NbWTi2O8 (Pm)

The starting structure is that of NbO2 (P4_2/mnm), with 1/2 of the Nb replaced by Ti and 1/4 of the Nb replaced by W in one ordered arrangement.

The geometry is from PBEsol (VASP, 520 eV cutoff) under symmetry constraints.

Computing times, on virtual CPUs of a shared server
Method | k-points | One run
PBEsol (VASP) | 6×10×3 | not given
r2SCAN (Quantum ESPRESSO) | 6×10×3 | 8 min on 16 CPUs
One run is the wall time to compute the 12-atom cell from scratch, at fixed geometry with those k-points, plus any analysis of its bands, orbitals and charges, which differs between methods.

The density of states is a broadened average over interpolated bands, and can be 20% or more from the value at the Fermi level itself.

Formation energy (eV/atom): PBEsol gives −2.716
Density of states within 0.4 eV of E_F (states/eV per atom): PBEsol gives 0.43

At 0 K, the machine-learned potential MACE-MPA-0 finds it unstable, with imaginary vibration at the zone centre (down to 70i cm⁻¹).

data_NbWTi2O8
_symmetry_space_group_name_H-M 'Pm'
_symmetry_Int_Tables_number 6
_cell_length_a 4.757
_cell_length_b 2.891
_cell_length_c 9.501
_cell_angle_alpha 90
_cell_angle_beta 90.26
_cell_angle_gamma 90
loop_
_atom_site_label
_atom_site_fract_x
_atom_site_fract_y
_atom_site_fract_z
O1 0.7254 0 0.3554
O2 0.8049 0.5 0.095
O3 0.2904 0 0.1416
O4 0.2197 0.5 0.3989
O5 0.682 0 0.8498
O6 0.7878 0.5 0.6077
O7 0.298 0 0.6515
O8 0.1816 0.5 0.8979
Ti1 0.9988 0 0.9932
Ti2 0.4972 0.5 0.7581
Nb1 0.508 0.5 0.2431
W1 0.0063 0 0.5079